Computed properties of Al2NP (R-3m)

The starting structure is that of ScN (Fm-3m), with Sc replaced by Al and half of the N replaced by P in one ordered arrangement.

Quantum ESPRESSO relaxed the cell in PBEsol, with GBRV 1.5 ultrasoft PBEsol pseudopotentials, cutoffs of 40 Ry for the orbitals and 320 Ry for the density, and Gaussian smearing of 0.1 eV. A copy was also relaxed with the machine-learned potential PET-OMat-S.

Computing times, on virtual CPUs of a shared server
Method | k-points | One run
PBEsol (Quantum ESPRESSO) | 15×15×15 | 53 s on 2 CPUs
PET-OMat-S | n/a | under 1 s on 1 CPU
One run is the wall time to compute the 4-atom cell from scratch, at fixed geometry with those k-points, plus any analysis of its bands, orbitals and charges, which differs between methods.

The density of states is a broadened average over interpolated bands, and can be 20% or more from the value at the Fermi level itself. The formation energy's elemental references include orthorhombic P. The Fermi velocity is from interpolated bands, which at times puts it 10 to 20% too low.

The crystal is trigonal (R-3m). Its primitive cell in JSON:
{"lattice_angstrom": [[-3.1424, 0.0, 0.0], [-1.5712, -2.7214, 0.0], [0.0, -1.8142, 5.5307]], "species": ["N", "Al", "Al", "P"], "fractional": [[0.5, 0.0, 0.5], [0.2363, 0.5273, 0.709], [0.7637, 0.4727, 0.291], [0.0, 0.0, 0.0]]}

Property | PBEsol | PET-OMat-S
Formation energy (eV/atom) | −0.521 | −0.484
Volume per atom (Å³) | 11.82 | 11.99
Bulk modulus (GPa) | n/a | 147
Density of states at E_F (states/eV per atom) | 0.21 | n/a
Shear modulus (GPa) | n/a | 54
Debye temperature from elasticity (K) | n/a | 578
Highest phonon at Γ (cm⁻¹) | 483 | 473
Mean Fermi velocity (10⁵ m/s) | 8.2 | n/a

It has no band gap in PBEsol, and the states at the Fermi level are mainly P p and Al s.

At 0 K, PBEsol finds no imaginary vibration at the zone centre.